Relaxed structures: NiGe

Films of NiGe with (010) faces were cut to different thicknesses. Each has the bulk's composition, and bare surfaces. The in-plane lattice was held at the bulk's, and all atoms relaxed.

The (010) surface of NiGe (Pnma), 3.4 Å film, relaxed in r2SCAN (VASP):
8
Lattice="5.8073 0 0 0 5.326 0 0 0 14.7164" pbc="T T F"
Ge 2.904 1.331 6.084
Ge 0 3.994 6.084
Ni 1.452 0 7.358
Ni 4.355 0 7.358
Ni 1.452 2.663 7.358
Ni 4.355 2.663 7.358
Ge 0 1.331 8.633
Ge 2.904 3.994 8.633

The (010) surface of NiGe (Pnma), 5.1 Å film, relaxed in r2SCAN (VASP):
12
Lattice="5.8073 0 0 0 5.326 0 0 0 16.4328" pbc="T T F"
Ge 2.518 0.99 6.574
Ge 0.386 3.653 6.574
Ni 4.677 0.059 6.695
Ni 4.034 2.722 6.695
Ge 5.384 1.65 8.216
Ni 1.78 2.619 8.216
Ge 3.327 4.313 8.216
Ni 1.123 5.282 8.216
Ni 4.677 0.059 9.738
Ni 4.034 2.722 9.738
Ge 2.518 0.99 9.859
Ge 0.386 3.653 9.859
